Relaxed structures: BaSrTi2O6

In BaSrTi2O6, every Sr atom was replaced by Ca or Pb. Each began in the structure of BaSrTi2O6, and the atoms and the lattice relaxed within its symmetry.

BaCaTi2O6 (Fm-3m), unstable to distortion according to a learned potential, relaxed in PBE (VASP):
{"group": "Fm-3m", "cell": {"a": 7.929}, "sites": [["Ba", "4b", 0, 0, 0.5], ["Ca", "4a", 0, 0, 0], ["O", "24d", 0, 0.25, 0.25], ["Ti", "8c", 0.25, 0.25, 0.25]]}

BaPbTi2O6 (Fm-3m), unstable to distortion according to a learned potential, relaxed in PBE (VASP):
{"group": "Fm-3m", "cell": {"a": 8.003}, "sites": [["Ba", "4b", 0, 0, 0.5], ["O", "24d", 0, 0.25, 0.25], ["Pb", "4a", 0, 0, 0], ["Ti", "8c", 0.25, 0.25, 0.25]]}

BaCaTi2O6 (Fm-3m), held on the lattice of BaSrTi2O6, relaxed in PBE (VASP):
{"group": "Fm-3m", "cell": {"a": 7.979}, "sites": [["Ba", "4b", 0, 0, 0.5], ["Ca", "4a", 0, 0, 0], ["O", "24d", 0, 0.25, 0.25], ["Ti", "8c", 0.25, 0.25, 0.25]]}
